Crystal record: WZrGe2 (Pmm2)

WZrGe2 was modelled from WTiGe2 (Pmm2; itself made from TiSi by substitution) by replacing Ti by Zr.

Structure relaxed by r2SCAN in the program VASP. Relaxed separately: PBEsol (VASP) and the machine-learned potential SevenNet-l3i5.

Computing times, on virtual CPUs of a shared AMD EPYC server
Method | k-points | One run
r2SCAN (VASP) | 13×10×8 | 3.9 min on 2 CPUs
PBEsol (VASP) | 13×10×8 | 3.4 min on 1 CPU
LAK (VASP) | 13×10×8 | 7.3 min on 2 CPUs
SevenNet-l3i5 | n/a | under 1 s on 1 CPU
One run is the wall time to compute the 4-atom cell from scratch, at fixed geometry with those k-points, plus any analysis of its bands, orbitals and charges, which differs between methods.

The Fermi velocity is from interpolated bands, which at times puts it 10 to 20% too low. The density of states is a broadened average over interpolated bands, and can be 20% or more from the value at the Fermi level itself.

Property | r2SCAN | PBEsol | SevenNet-l3i5
Formation energy (eV/atom) | −0.110 | −0.199 | −0.273
Volume per atom (Å³) | 17.38 | 16.99 | 17.77
Bulk modulus (GPa) | n/a | n/a | 146
Density of states at E_F (states/eV per atom) | 0.41 | 0.41 | n/a
Mean Fermi velocity (10⁵ m/s) | 6.0 | 5.9 | n/a

It has no band gap in r2SCAN.

At 0 K, SevenNet-l3i5 finds no imaginary vibration in a supercell of 64 atoms.

Orthorhombic, Pmm2 (No. 25), with a = 3.256 Å, b = 4.169 Å, c = 5.122 Å
Zr 1c (1/2, 0, 0.467)
Ge 1b (0, 1/2, 0.659), 1d (1/2, 1/2, 0.102)
W 1a (0, 0, 0.976)